Sc4FeTe (C2/c)

The starting structure is a calculated one from the Alexandria database (agm005806140).

How was it computed?
The geometry is from r2SCAN (our DFT code, 500 eV cutoff) under symmetry constraints. Single-point runs followed with the hybrid HISS (our DFT code). Values from PBEsol (our DFT code) and the machine-learned potential SevenNet-l3i5 follow a separate relaxation.

Computing times, on virtual CPUs of a shared AMD EPYC server
Method | k-points | One run
r2SCAN (our DFT code) | 5×5×6 | 1.9 min on 1 CPU
r2SCAN (VASP) | 5×5×6 | not given
PBEsol (our DFT code) | 5×5×6 | 91 s on 1 CPU
r2SCAN (our DFT code, second run) | 5×5×6 | 1.8 min on 1 CPU
HSE06 (our DFT code) | 5×5×6 | 97 s on 8 CPUs
HISS (our DFT code) | 5×5×6 | 91 s on 8 CPUs
SevenNet-l3i5 | n/a | under 1 s on 1 CPU
One run is the wall time to compute the 12-atom cell from scratch, at fixed geometry with those k-points, plus any analysis of its bands, orbitals and charges, which differs between methods.

The properties listed below are for a state with no moment on Fe. HISS tends to make a metal's bands too wide and its moments too large, so a GGA is often nearer to measurement. HISS is a doubly range-separated hybrid on PBE, with exact exchange only at middle range. The density of states is a broadened average over interpolated bands, and can be 20% or more from the value at the Fermi level itself.

Where are the atoms?
The crystal is monoclinic (C2/c). Its primitive cell in extended XYZ format, in Å:
12
Lattice="4.2025 -6.1626 -0.0169 4.2025 6.1626 -0.0169 -2.4772 0 5.1471" pbc="T T T"
Sc 4.918 -4.101 0.366
Sc 1.01 4.101 4.747
Sc 2.249 -4.101 2.174
Sc 3.679 4.101 2.94
Sc 5.34 -0.859 1.745
Sc 0.588 0.859 3.368
Sc 1.826 -0.859 0.794
Sc 4.101 0.859 4.319
Fe 3.583 6.161 1.27
Fe 2.345 -6.161 3.843
Te 3.583 1.556 1.27
Te 2.345 -1.556 3.843

What does the calculation predict?
Property | r2SCAN | HISS | PBEsol | SevenNet-l3i5
Formation energy (eV/atom) | −0.442 | n/a | −0.512 | −0.553
Volume per atom (Å³) | 22.17 | n/a | 21.21 | 21.54
Bulk modulus (GPa) | n/a | n/a | 58 | 63
Density of states within 0.4 eV of E_F (states/eV per atom) | 0.77 | 0.46 | 0.94 | n/a
Shear modulus (GPa) | n/a | n/a | 23 | 21
Debye temperature from elasticity (K) | n/a | n/a | 264 | 255

It has no band gap in r2SCAN, and the states at the Fermi level are mainly Sc d. It has none in HISS either.

What is known of its stability?
At 0 K, PBEsol finds no imaginary vibration at the zone centre.